Relaxed structures: MoGeSi

One point defect at a time was put into MoGeSi: Si vacancy; Ge-on-Si antisite. The perfect cell has 24 atoms. Its lattice was held, and the atoms relaxed.

A neutral Si vacancy in MoGeSi (P4/nmm), 24-atom cell, relaxed in r2SCAN:
{"group": "I-4m2", "cell": {"a": 6.842, "c": 15.371}, "sites": [["Ge", "8i", 0, 0.2435, 0.1964], ["Ge", "8i", 0, 0.2511, 0.6984], ["Mo", "8i", 0, 0.25, 0.3764], ["Mo", "8i", 0, 0.2568, 0.8764], ["Si", "2b", 0, 0, 0.5], ["Si", "4f", 0, 0.5, 0.0012], ["Si", "8g", 0.2401, 0.2401, 0]]}

A neutral Si vacancy in MoGeSi (P4/nmm), 24-atom cell, relaxed in PBEsol:
{"group": "I-4m2", "cell": {"a": 6.809, "c": 15.306}, "sites": [["Ge", "8i", 0, 0.2444, 0.1964], ["Ge", "8i", 0, 0.2508, 0.6981], ["Mo", "8i", 0, 0.2503, 0.3764], ["Mo", "8i", 0, 0.2559, 0.8759], ["Si", "2b", 0, 0, 0.5], ["Si", "4f", 0, 0.5, 0.0007], ["Si", "8g", 0.2383, 0.2383, 0]]}

A neutral Ge-on-Si antisite in MoGeSi (P4/nmm), 24-atom cell, relaxed in r2SCAN:
{"group": "I-4m2", "cell": {"a": 6.842, "c": 15.371}, "sites": [["Ge", "2a", 0, 0, 0], ["Ge", "8i", 0, 0.2497, 0.1982], ["Ge", "8i", 0, 0.2502, 0.6985], ["Mo", "8i", 0, 0.2499, 0.3771], ["Mo", "8i", 0, 0.2528, 0.8763], ["Si", "2b", 0, 0, 0.5], ["Si", "4f", 0, 0.5, 0.5001], ["Si", "8g", 0.2476, 0.2476, 0.5]]}

A neutral Ge-on-Si antisite in MoGeSi (P4/nmm), 24-atom cell, relaxed in PBEsol:
{"group": "I-4m2", "cell": {"a": 6.809, "c": 15.306}, "sites": [["Ge", "2b", 0, 0, 0.5], ["Ge", "8i", 0, 0.2496, 0.6981], ["Ge", "8i", 0, 0.2501, 0.1984], ["Mo", "8i", 0, 0.2499, 0.8768], ["Mo", "8i", 0, 0.2529, 0.3761], ["Si", "2a", 0, 0, 0], ["Si", "4f", 0, 0.5, 0.0001], ["Si", "8g", 0.2476, 0.2476, 0]]}
